Relaxed structures: NbW3S7Se

In NbW3S7Se, one Se atom in 4 was replaced by Br, I or Bi. All runs used one cell of 48 atoms, in which the atoms and the lattice relaxed.

NbW3S7Se (P3m1), relaxed in rev-vdW-DF2 (VASP):
{"group": "P3m1", "cell": {"a": 3.219, "c": 24.839}, "sites": [["Nb", "1b", "1/3", "2/3", 0.3691], ["S", "1a", 0, 0, 0.3054], ["S", "1a", 0, 0, 0.8132], ["S", "1a", 0, 0, 0.9388], ["S", "1b", "1/3", "2/3", 0.0608], ["S", "1b", "1/3", "2/3", 0.1864], ["S", "1b", "1/3", "2/3", 0.5656], ["S", "1b", "1/3", "2/3", 0.6913], ["Se", "1a", 0, 0, 0.4411], ["W", "1a", 0, 0, 0.1236], ["W", "1a", 0, 0, 0.6285], ["W", "1b", "1/3", "2/3", 0.876]]}

Br substituting for Se in NbW3S7Se (P3m1), 1 in 4, relaxed in rev-vdW-DF2 (VASP):
{"group": "P3m1", "cell": {"a": 6.436, "c": 24.877}, "sites": [["Br", "1a", 0, 0, 0.4406], ["Nb", "1c", "2/3", "1/3", 0.3684], ["Nb", "3d", 0.1736, 0.3472, 0.3681], ["S", "1a", 0, 0, 0.3076], ["S", "1a", 0, 0, 0.8135], ["S", "1a", 0, 0, 0.939], ["S", "1c", "2/3", "1/3", 0.0609], ["S", "1c", "2/3", "1/3", 0.1863], ["S", "1c", "2/3", "1/3", 0.566], ["S", "1c", "2/3", "1/3", 0.6916], ["S", "3d", 0.1665, 0.3331, 0.1863], ["S", "3d", 0.1667, 0.3334, 0.5661], ["S", "3d", 0.1667, 0.3334, 0.0609], ["S", "3d", 0.1667, 0.3334, 0.6916], ["S", "3d", 0.5, 0, 0.8135], ["S", "3d", 0.5, 0, 0.939], ["S", "3d", 0.5005, 0.0011, 0.3041], ["Se", "3d", 0.5002, 0.0003, 0.4408], ["W", "1a", 0, 0, 0.1236], ["W", "1a", 0, 0, 0.6289], ["W", "1c", "2/3", "1/3", 0.8762], ["W", "3d", 0.0001, 0.5, 0.1236], ["W", "3d", "1/6", 0.3333, 0.8762], ["W", "3d", 0.5001, 0.0002, 0.6288]]}

I substituting for Se in NbW3S7Se (P3m1), 1 in 4, relaxed in rev-vdW-DF2 (VASP):
{"group": "P3m1", "cell": {"a": 6.451, "c": 24.986}, "sites": [["I", "1a", 0, 0, 0.4473], ["Nb", "1c", "2/3", "1/3", 0.3659], ["Nb", "3d", 0.1733, 0.3467, 0.3659], ["S", "1a", 0, 0, 0.3061], ["S", "1a", 0, 0, 0.8144], ["S", "1a", 0, 0, 0.9392], ["S", "1c", "2/3", "1/3", 0.0605], ["S", "1c", "2/3", "1/3", 0.1852], ["S", "1c", "2/3", "1/3", 0.568], ["S", "1c", "2/3", "1/3", 0.693], ["S", "3d", 0, 0.5, 0.8144], ["S", "3d", 0.1665, 0.3331, 0.1852], ["S", "3d", 0.1666, 0.3331, 0.6929], ["S", "3d", 0.1667, 0.3334, 0.0605], ["S", "3d", 0.1672, 0.3344, 0.5682], ["S", "3d", 0.5, 0, 0.9391], ["S", "3d", 0.5008, 0.0015, 0.3022], ["Se", "3d", 0.5002, 0.0004, 0.4379], ["W", "1a", 0, 0, 0.1229], ["W", "1a", 0, 0, 0.6304], ["W", "1c", "2/3", "1/3", 0.8768], ["W", "3d", 0, 0.5, 0.1229], ["W", "3d", 0.1667, 0.3333, 0.8768], ["W", "3d", 0.5002, 0.0004, 0.6306]]}

Bi substituting for Se in NbW3S7Se (P3m1), 1 in 4, relaxed in rev-vdW-DF2 (VASP):
{"group": "P3m1", "cell": {"a": 6.397, "c": 25.362}, "sites": [["Bi", "1a", 0, 0, 0.4574], ["Nb", "1c", "2/3", "1/3", 0.3634], ["Nb", "3d", 0.1633, 0.3267, 0.3608], ["S", "1a", 0, 0, 0.2968], ["S", "1a", 0, 0, 0.8159], ["S", "1a", 0, 0, 0.9395], ["S", "1c", "2/3", "1/3", 0.0593], ["S", "1c", "2/3", "1/3", 0.1829], ["S", "1c", "2/3", "1/3", 0.572], ["S", "1c", "2/3", "1/3", 0.6962], ["S", "3d", 0, 0.5, 0.8159], ["S", "3d", 0.003, 0.5015, 0.2997], ["S", "3d", 0.1665, 0.333, 0.696], ["S", "3d", 0.1666, 0.3332, 0.0593], ["S", "3d", 0.1668, 0.3335, 0.1829], ["S", "3d", 0.1674, 0.3348, 0.5725], ["S", "3d", 0.5, 0, 0.9395], ["Se", "3d", 0.5018, 0.0036, 0.435], ["W", "1a", 0, 0, 0.1212], ["W", "1a", 0, 0, 0.6341], ["W", "1c", "2/3", "1/3", 0.8777], ["W", "3d", 0, 0.5, 0.1211], ["W", "3d", 0.1667, 0.3333, 0.8777], ["W", "3d", 0.5003, 0.0006, 0.6343]]}
